Relaxed structures: Pb6S5Se

Films of Pb6S5Se with (110) faces were cut to different thicknesses. Each has the bulk's composition, and bare surfaces. Indices refer to the conventional cell of the ordered crystal (P2/m). On the cubic axes of the simpler crystal in which S and Se aren't told apart, (110) is of the type {211}. The in-plane lattice was held at the bulk's, and all atoms relaxed.

The (110) surface of Pb6S5Se (P2/m), 3.7 Å film, relaxed in PBE (Quantum ESPRESSO):
12
Lattice="10.461 0.0002 0 -0.0002 8.54 0 0 0 15.5026" pbc="T T F"
Pb 9.348 1.139 6.156
Pb 9.348 5.267 6.156
S 6.911 1.073 6.882
S 6.912 5.332 6.885
S 0 3.203 7.751
Pb 5.23 3.203 7.751
Se 0 7.473 7.751
Pb 5.23 7.473 7.751
S 3.549 1.073 8.617
S 3.55 5.332 8.62
Pb 1.113 1.139 9.347
Pb 1.113 5.266 9.347

The (110) surface of Pb6S5Se (P2/m), 7.4 Å film, relaxed in PBE (Quantum ESPRESSO):
24
Lattice="10.461 0.0002 0 -0.0002 8.54 0 0 0 19.203" pbc="T T F"
S 3.689 1.07 6.489
S 3.675 5.335 6.508
Pb 8.368 1.152 7.007
Pb 8.369 5.252 7.012
Pb 5.049 3.2 7.474
Pb 5.048 7.476 7.481
Se 10.017 7.474 7.605
S 9.952 3.2 7.75
Pb 1.858 1.078 8.595
Pb 1.859 5.327 8.618
S 7.038 1.068 9.427
S 7.071 5.336 9.448
S 3.423 3.202 9.776
S 3.389 7.474 9.755
Pb 8.603 3.192 10.608
Pb 8.601 7.483 10.585
S 0.509 1.07 11.453
Se 0.443 5.337 11.598
Pb 5.411 1.07 11.729
Pb 5.413 5.335 11.722
Pb 2.093 3.118 12.196
Pb 2.091 7.558 12.191
S 6.771 3.2 12.714
S 6.786 7.475 12.695

The (110) surface of Pb6S5Se (P2/m), 11.1 Å film, relaxed in PBE (Quantum ESPRESSO):
36
Lattice="10.461 0.0002 0 -0.0002 8.54 0 0 0 22.9033" pbc="T T F"
S 3.481 1.077 6.649
S 3.511 5.331 6.627
Pb 8.531 1.155 6.913
Pb 8.526 5.249 6.944
Pb 4.993 3.198 7.512
Pb 4.989 7.48 7.51
Se 10.207 7.48 7.639
S 10.132 3.191 7.797
Pb 1.884 1.082 8.832
Pb 1.908 5.327 8.803
S 6.987 1.064 9.112
S 7.021 5.342 9.15
S 3.608 3.204 10.022
S 3.594 7.472 10.001
Pb 8.715 7.514 10.319
Pb 8.712 3.157 10.36
S 0 1.068 11.452
Pb 5.23 1.068 11.452
Se 0 5.338 11.452
Pb 5.23 5.338 11.452
Pb 1.749 7.519 12.543
Pb 1.746 3.162 12.584
S 6.867 3.203 12.902
S 6.852 7.472 12.882
S 3.474 1.072 13.791
S 3.44 5.333 13.753
Pb 8.577 1.054 14.071
Pb 8.553 5.348 14.1
S 0.328 7.484 15.106
Se 0.253 3.195 15.265
Pb 5.472 3.196 15.393
Pb 5.467 7.477 15.391
Pb 1.93 0.98 15.99
Pb 1.934 5.427 15.959
S 6.98 1.059 16.254
S 6.95 5.344 16.276
